Relaxed structures: NbAs

The amount of Zr in NbAs was varied, by putting it in place of one Nb atom in cells of 36, 20 and 8 atoms. In each cell the atoms and the lattice relaxed.

Zr substituting for Nb in NbAs (I41md), 5.56% Zr, relaxed in PBE (VASP):
{"group": "Imm2", "cell": {"a": 10.415, "b": 10.453, "c": 11.811}, "sites": [["As", "2a", 0, 0, 0.7491], ["As", "2b", 0, 0.5, 0.9986], ["As", "4c", 0.1658, 0, 0.498], ["As", "4c", 0.1672, 0.5, 0.2486], ["As", "4d", 0, 0.169, 0.9976], ["As", "4d", 0, 0.3333, 0.7485], ["As", "8e", 0.1673, 0.3341, 0.4995], ["As", "8e", 0.169, 0.1704, 0.2501], ["Nb", "2b", 0, 0.5, 0.4169], ["Nb", "4c", 0.1671, 0, 0.9161], ["Nb", "4c", 0.1673, 0.5, 0.6676], ["Nb", "4d", 0, 0.1682, 0.4179], ["Nb", "4d", 0, 0.3344, 0.1667], ["Nb", "8e", 0.1657, 0.1659, 0.6667], ["Nb", "8e", 0.1663, 0.3334, 0.9169], ["Zr", "2a", 0, 0, 0.1681]]}

Zr substituting for Nb in NbAs (I41md), 10% Zr, relaxed in PBE (VASP):
20
Lattice="-3.4797 -6.9907 0 6.9597 -3.4955 0 -1.74 5.2431 5.9088" pbc="T T T"
Nb 1.752 -5.254 0.009
Zr 5.22 -5.243 0.014
Nb 1.728 -1.737 0.009
As 0 -6.991 0.972
As 3.457 -7.029 0.984
As 0.027 -3.528 0.982
As 3.453 -3.463 0.982
As 0.023 0.038 0.984
Nb 1.744 -6.998 2.951
Nb -1.743 -3.499 2.96
Nb 1.74 -3.495 2.956
Nb -1.737 0.004 2.96
Nb 1.736 0.007 2.951
As -0.002 -5.22 3.909
As -3.481 -1.751 3.919
As 3.482 -1.771 3.909
As 0.001 -1.744 3.919
As 0 1.748 3.939
Nb -0.01 -3.493 5.908
Nb -3.47 -0.002 5.908

Zr substituting for Nb in NbAs (I41md), 25% Zr, relaxed in PBE (VASP):
8
Lattice="3.4768 3.5313 0 3.4764 -3.5309 0 -1.7384 -1.7656 -5.9956" pbc="T T T"
As 1.738 -1.765 -4.982
As 1.738 1.766 -4.967
Nb 0.009 -1.777 -3.001
Nb 3.467 -1.754 -3.001
As 1.729 -0.046 -2.024
As 5.224 0.046 -2.024
Nb 1.738 -1.765 0
Zr 1.738 1.766 -0.019
